Crystal record: Hg2AuBi (F-43m)

This crystal was derived from Li2AuBi (F-43m) by replacing Li by Hg.

The geometry is from PBE (VASP, 520 eV cutoff) under symmetry constraints. Values from the machine-learned potential PET-OMat-S, r2SCAN (VASP) and PBEsol (GPAW) follow a separate relaxation.

Computing times, on virtual CPUs of a shared server
Method | k-points | One run
PBE (VASP) | 9×9×9 | not given
PBEsol (GPAW) | 9×9×9 | 74 s on 2 CPUs
r2SCAN (VASP) | 9×9×9 | not given
PET-OMat-S | n/a | under 1 s on 1 CPU
One run is the wall time to compute the 4-atom cell from scratch, at fixed geometry with those k-points, plus any analysis of its bands, orbitals and charges, which differs between methods.

A machine-learned potential finds that this structure, once disturbed, distorts and gains at least 99 meV per atom. The density of states is a broadened average over interpolated bands, and can be 20% or more from the value at the Fermi level itself. The Fermi velocity is from interpolated bands, which at times puts it 10 to 20% too low.

Property | PBE | PET-OMat-S | r2SCAN | PBEsol
Formation energy (eV/atom) | 0.162 | 0.147 | n/a | n/a
Volume per atom (Å³) | 24.65 | 24.56 | 24.08 | 22.98
Density of states at E_F (states/eV per atom) | 0.55 | n/a | 0.52 | 0.48
Highest phonon at Γ (cm⁻¹) | 62 | 64 | n/a | n/a
Mean Fermi velocity (10⁵ m/s) | 7.7 | n/a | 8.2 | 8.1

It has no band gap in PBE.

At 0 K, PBE finds no imaginary vibration at the zone centre, though PET-OMat-S finds almost no stiffness against one strain. In PBE it is unstable against its elements.

The crystal is cubic (F-43m). Its primitive cell in extended XYZ format, in Å:
4
Lattice="0 3.6666 3.6666 3.6666 0 3.6666 3.6666 3.6666 0" pbc="T T T"
Hg 1.833 1.833 1.833
Hg 3.667 3.667 3.667
Au 5.5 5.5 5.5
Bi 0 0 0